Computed properties of Fe2CoNi (Fm-3m)

The starting structure is that of CoFe (Pm-3m), with 1/2 of the Co replaced by Ni in one ordered arrangement.

Method
GPAW relaxed the cell in PBEsol, with GPAW's PBE PAW data sets, plane waves to 650 eV, Gaussian smearing of 0.1 eV. That geometry also served for r2SCAN (VASP). A copy was also relaxed with the machine-learned potential SevenNet-l3i5.

Computing times, on virtual CPUs of a shared server
Method | k-points | One run
PBEsol (GPAW) | 11×11×11 | 5.3 min on 2 CPUs
r2SCAN (VASP) | 11×11×11 | not given
SevenNet-l3i5 | n/a | under 1 s on 1 CPU
One run is the wall time to compute the 4-atom cell from scratch, at fixed geometry with those k-points, plus any analysis of its bands, orbitals and charges, which differs between methods.

A machine-learned potential finds that this structure, once disturbed, distorts and gains at least 33 meV per atom. The density of states is a broadened average over interpolated bands, and can be 20% or more from the value at the Fermi level itself. The Fermi velocity is from interpolated bands, which at times puts it 10 to 20% too low. Bulk Fe2CoNi was computed with parallel spins. At its relaxed geometry under PBEsol, one antiparallel start ends about 110 meV per magnetic atom higher, and no other order was tried.

Properties
Property | PBEsol | SevenNet-l3i5 | r2SCAN
Formation energy (eV/atom) | 0.050 | −0.066 | n/a
Spin moment per atom (μB) | 1.97 | n/a | 2.16
Volume per atom (Å³) | 11.11 | 10.75 | n/a
Bulk modulus (GPa) | n/a | 213 | n/a
Density of states at E_F (states/eV per atom) | 1.45 | n/a | 1.25
Mean Fermi velocity (10⁵ m/s) | 2.0 | n/a | 2.6

It has no band gap in PBEsol, and the states at the Fermi level are mainly Fe d and Ni d. The force field EAM disagrees on the bulk modulus, giving 157 GPa.

Stability
At 0 K, SevenNet-l3i5 finds it unstable, with imaginary vibration in a supercell of 32 atoms (down to 99i cm⁻¹). In PBEsol it is unstable against its elements.

Structure
The crystal is cubic, Fm-3m (No. 225), with a = 5.623 Å. Its sites are Fe 8c (1/4, 1/4, 1/4); Co 4b (0, 0, 1/2); Ni 4a (0, 0, 0).